Relaxed structures: In5AlP3As3

Shear strain was applied to In5AlP3As3 between [11-20] and [1-100]. The strain is the decrease of the right angle between them, in hundredths of a radian. Indices refer to the conventional cell of the ordered crystal (P3m1). Only the atoms relaxed in the strained cells.

In5AlP3As3 (P3m1), +1.8% shear strain between [11-20] and [1-100], relaxed in PBEsol (VASP):
12
Lattice="2.1244 3.6419 0 2.0592 -3.6043 0 0 0 -20.4732" pbc="T T T"
P 4.177 0.038 -20.467
In 2.088 -1.189 -19.635
P 2.076 -1.189 -17.09
In 2.112 1.226 -16.256
P 2.098 1.226 -13.71
In 0.01 0 -12.878
As 4.175 0.038 -10.252
In 2.088 -1.189 -9.298
As 2.071 -1.189 -6.658
Al 2.103 1.226 -5.933
As 2.095 1.227 -3.484
In 0.009 0 -2.533

In5AlP3As3 (P3m1), +3.6% shear strain between [11-20] and [1-100], relaxed in PBEsol (VASP):
12
Lattice="2.157 3.6607 0 2.0266 -3.5854 0 0 0 -20.4732" pbc="T T T"
P 4.168 0.076 -20.468
In 2.083 -1.17 -19.634
P 2.059 -1.17 -17.09
In 2.132 1.245 -16.256
P 2.106 1.246 -13.71
In 0.022 0 -12.878
As 4.167 0.077 -10.252
In 2.085 -1.169 -9.298
As 2.049 -1.17 -6.658
Al 2.113 1.244 -5.933
As 2.099 1.246 -3.484
In 0.018 0 -2.532

In5AlP3As3 (P3m1), +5.4% shear strain between [11-20] and [1-100], relaxed in PBEsol (VASP):
12
Lattice="2.1896 3.6796 0 1.994 -3.5666 0 0 0 -20.4732" pbc="T T T"
P 4.161 0.113 -20.468
In 2.08 -1.152 -19.634
P 2.042 -1.152 -17.09
In 2.151 1.262 -16.256
P 2.114 1.264 -13.711
In 0.034 -0.001 -12.879
As 4.159 0.117 -10.253
In 2.083 -1.149 -9.298
As 2.027 -1.152 -6.658
Al 2.123 1.262 -5.932
As 2.102 1.265 -3.484
In 0.026 0 -2.532
